Trigonal Li2MgC2O6 from first principles

Li2MgC2O6 was built from K2MgC2O6 (R-3m) by replacing K by Li.

The geometry is from HSE06 (VASP, 520 eV cutoff) under symmetry constraints. Single-point runs followed with G0W0@PBEsol (VASP). Values from r2SCAN (VASP) follow a separate relaxation.

Computing times, on virtual CPUs of a shared Intel Xeon server
Method | k-points | One run
HSE06 (VASP) | 3×3×3 | 5.8 min on 1 CPU
r2SCAN (VASP) | 8×8×8 | 4.6 min on 1 CPU
mBJ (VASP) | 8×8×8 | 5.1 min on 1 CPU
PBEsol0 (VASP) | 3×3×3 | 93 s on 6 CPUs
G0W0@PBEsol (VASP) | 4×4×4 | 8.2 min on 16 CPUs
evGW0@PBEsol (VASP) | 3×3×3 | 3.7 min on 8 CPUs
G0W0+BSE (VASP) | 6×6×6 | 18 min on 16 CPUs
One run is the wall time to compute the 11-atom cell from scratch, at fixed geometry with those k-points, plus any analysis of its bands, orbitals and charges, which differs between methods. Semilocal runs correct the energies, forces and stresses of HSE06 (VASP) and PBEsol0 (VASP) for a coarse k-mesh, and a single run's time leaves them out. The time of a method with +BSE in its name includes its semilocal bands and screening, but not the run whose gap it borrows.

A machine-learned potential finds that this structure, once disturbed, distorts and gains at least 126 meV per atom. The G0W0@PBEsol gap is rough, as its basis and k-mesh aren't fully converged. The formation energy's elemental references include diamond-cubic C. The HSE06 k-mesh is coarse, which can put its gap about 0.05 eV off.

The crystal is trigonal (R-3m). Its primitive cell in POSCAR format:
Li2MgC2O6
1.0
-2.4441 4.2333 0
2.4441 4.2333 0
-2.4441 -1.4111 -5.3637
C O Mg Li
2 6 1 2
Direct
0.4155 0.1691 0.7536
0.5845 0.8309 0.2464
0.2806 0.9853 0.2512
0.7194 0.0147 0.7488
0.7341 0.9853 0.2512
0.2659 0.0147 0.7488
0.7341 0.5318 0.2512
0.2659 0.4682 0.7488
0 0 0
0.173 0.654 0.481
0.827 0.346 0.519

Property | Method and value
Band gap (eV) | HSE06 gives 5.32, G0W0@PBEsol gives 6.59, r2SCAN gives 3.97
Formation energy (eV/atom) | HSE06 gives −1.925, r2SCAN gives −2.006
Volume per atom (Å³) | HSE06 gives 10.09, r2SCAN gives 9.96
Harmonic-mean electron mass (m_e) | r2SCAN gives 1.013

In HSE06 the gap is direct; the valence edge is mainly O p; the conduction edge is mainly C p and O p. The self-consistent evGW0@PBEsol in the program VASP gives a band gap of 7.15 eV. Excitons were added by the Bethe-Salpeter equation (G0W0+BSE, in VASP), on PBEsol bands moved rigidly to the gap of G0W0@PBEsol. In tests, such excitons' binding energies lay up to 35% above those of published calculations. The ions are held still. In a polar crystal their screening weakens the real binding, at times severalfold if it is well under 1 eV. The equation's k-mesh and limited bands can put its refractive index 5% off, or 10% near the absorption edge. Too narrow a borrowed gap puts the excitons too low by as much, and an index too high. In G0W0+BSE, the lowest direct exciton's binding energy is 2.26 eV and the mean refractive index at 589 nm is 1.61. The binding energy counts from the smallest direct gap, and that exciton is dark or weak.

At 0 K, PBEsol in the program VASP finds it unstable, with imaginary vibration at the zone centre (down to 215i cm⁻¹).